Computed properties of Tl3TeO3F3 (R3)

The starting structure is a calculated one, made by putting other elements into a structure from the Materials Project or the Crystallography Open Database and relaxing it with the learned potential PET-OMat.

The geometry is from r2SCAN (VASP, 520 eV cutoff) under symmetry constraints. Values from the hybrid HSE06 (VASP), PBEsol (VASP) and the machine-learned potential SevenNet-0 follow a separate relaxation.

Computing times, on virtual CPUs of a shared Intel Xeon server
Method | k-points | One run
r2SCAN (VASP) | 5×5×5 | 4.6 min on 4 CPUs
PBEsol (VASP) | 5×5×5 | 2.8 min on 2 CPUs
mBJ (VASP) | 5×5×5 | 5.5 min on 1 CPU
HSE06 (VASP) | 2×2×2 | 5.6 min on 2 CPUs
revPBE0 (VASP) | 3×3×3 | 3 min on 16 CPUs
SevenNet-0 | n/a | under 1 s on 1 CPU
One run is the wall time to compute the 10-atom cell from scratch, at fixed geometry with those k-points, plus any analysis of its bands, orbitals and charges, which differs between methods. Semilocal runs correct the energies, forces and stresses of HSE06 (VASP) for a coarse k-mesh, and a single run's time leaves them out.

Spin-orbit coupling is left out of the properties listed below, though the crystal holds Te and Tl. Optical values are for the mean permittivity over polarisations, from direct transitions, broadened by 0.1 eV or more, and lack excitons, local fields and phonons. They have a k-mesh of their own (8×8×8), which can leave them a few per cent off. For HSE06 they come from its own bands, often on a coarser mesh. The onset of absorption is not the band gap. In tests on known crystals, it was typically 23% too low in PBEsol and 8% too low in r2SCAN, but 9% too high with the hybrid HSE06. In tests on transparent crystals, the index at 589 nm was typically 11% too high in PBEsol and 6% too high in r2SCAN, and 3 or 4% off with the hybrid HSE06. In tests on known crystals, the index and extinction at 193 nm were typically 0.1 off, and at times 0.6. A method whose gap is too narrow can find absorption in a crystal that is really transparent at that wavelength. The HSE06 k-mesh is coarse, which can put its gap about 0.1 eV off.

The crystal is trigonal, R3 (No. 146, hexagonal axes), with a = 6.145 Å, c = 17.555 Å. Its sites are O 9b (0.3546, 0.1591, 0.1132); F 9b (0.2098, 0.3929, 0.3243); Te 3a (0, 0, 0.7339); Tl 3a (0, 0, 0.0029), 3a (0, 0, 0.2143), 3a (0, 0, 0.4693).

Property | r2SCAN | HSE06 | PBEsol | SevenNet-0
Band gap (eV) | 3.13 | 4.19 | 2.31 | n/a
Formation energy (eV/atom) | −1.534 | −1.406 | −1.381 | −1.412
Volume per atom (Å³) | 19.14 | 20.24 | 19.03 | 19.81
Onset of strong absorption (10 per μm), in eV | 3.37 | 4.39 | 2.62 | n/a
Reflectance at 589 nm (%) | 12.7 | 9.3 | 17.1 | n/a
Refractive index at 589 nm | 2.11 | 1.88 | 2.41 | n/a
Extinction coefficient at 193 nm | 0.99 | 0.74 | 1.26 | n/a
Bulk modulus (GPa) | n/a | n/a | n/a | 26
Harmonic-mean electron mass (m_e) | 0.766 | n/a | n/a | n/a

In r2SCAN the gap is indirect; the valence edge is mainly O p and Tl s. LDA in the program GPAW disagrees on the volume per atom, giving 17.39 Å³.

At 0 K, SevenNet-0 finds a vibration that is very soft or unstable.